Relaxed structures: Ga4Se3S

In Ga4Se3S, every Ga atom was replaced by Al or In. Each began in the structure of Ga4Se3S, and the atoms and the lattice relaxed within its symmetry.

Al4Se3S (P3m1), relaxed in rev-vdW-DF2 (Quantum ESPRESSO):
{"group": "P3m1", "cell": {"a": 3.718, "c": 32.574}, "sites": [["Al", "1a", 0, 0, 0.0363], ["Al", "1a", 0, 0, 0.4572], ["Al", "1a", 0, 0, 0.5364], ["Al", "1a", 0, 0, 0.9572], ["Al", "1b", "1/3", "2/3", 0.2118], ["Al", "1b", "1/3", "2/3", 0.291], ["Al", "1c", "2/3", "1/3", 0.7116], ["Al", "1c", "2/3", "1/3", 0.7908], ["S", "1a", 0, 0, 0.8215], ["S", "1c", "2/3", "1/3", 0.4266], ["Se", "1a", 0, 0, 0.1753], ["Se", "1a", 0, 0, 0.3274], ["Se", "1a", 0, 0, 0.6751], ["Se", "1b", "1/3", "2/3", 0.0729], ["Se", "1b", "1/3", "2/3", 0.9207], ["Se", "1c", "2/3", "1/3", 0.5729]]}

In4Se3S (P3m1), relaxed in rev-vdW-DF2 (Quantum ESPRESSO):
{"group": "P3m1", "cell": {"a": 4.014, "c": 33.404}, "sites": [["In", "1a", 0, 0, 0.0384], ["In", "1a", 0, 0, 0.4546], ["In", "1a", 0, 0, 0.5386], ["In", "1a", 0, 0, 0.9546], ["In", "1b", "1/3", "2/3", 0.2096], ["In", "1b", "1/3", "2/3", 0.2934], ["In", "1c", "2/3", "1/3", 0.7097], ["In", "1c", "2/3", "1/3", 0.7937], ["S", "1a", 0, 0, 0.8272], ["S", "1c", "2/3", "1/3", 0.4212], ["Se", "1a", 0, 0, 0.1704], ["Se", "1a", 0, 0, 0.3324], ["Se", "1a", 0, 0, 0.6705], ["Se", "1b", "1/3", "2/3", 0.0775], ["Se", "1b", "1/3", "2/3", 0.9155], ["Se", "1c", "2/3", "1/3", 0.5778]]}

Al4Se3S (P3m1), held on the lattice of Ga4Se3S, relaxed in rev-vdW-DF2 (Quantum ESPRESSO):
{"group": "P3m1", "cell": {"a": 3.743, "c": 31.777}, "sites": [["Al", "1a", 0, 0, 0.0371], ["Al", "1a", 0, 0, 0.4563], ["Al", "1a", 0, 0, 0.5371], ["Al", "1a", 0, 0, 0.9563], ["Al", "1b", "1/3", "2/3", 0.2111], ["Al", "1b", "1/3", "2/3", 0.2919], ["Al", "1c", "2/3", "1/3", 0.7109], ["Al", "1c", "2/3", "1/3", 0.7918], ["S", "1a", 0, 0, 0.8226], ["S", "1c", "2/3", "1/3", 0.4255], ["Se", "1a", 0, 0, 0.1743], ["Se", "1a", 0, 0, 0.3287], ["Se", "1a", 0, 0, 0.6741], ["Se", "1b", "1/3", "2/3", 0.074], ["Se", "1b", "1/3", "2/3", 0.9195], ["Se", "1c", "2/3", "1/3", 0.5739]]}
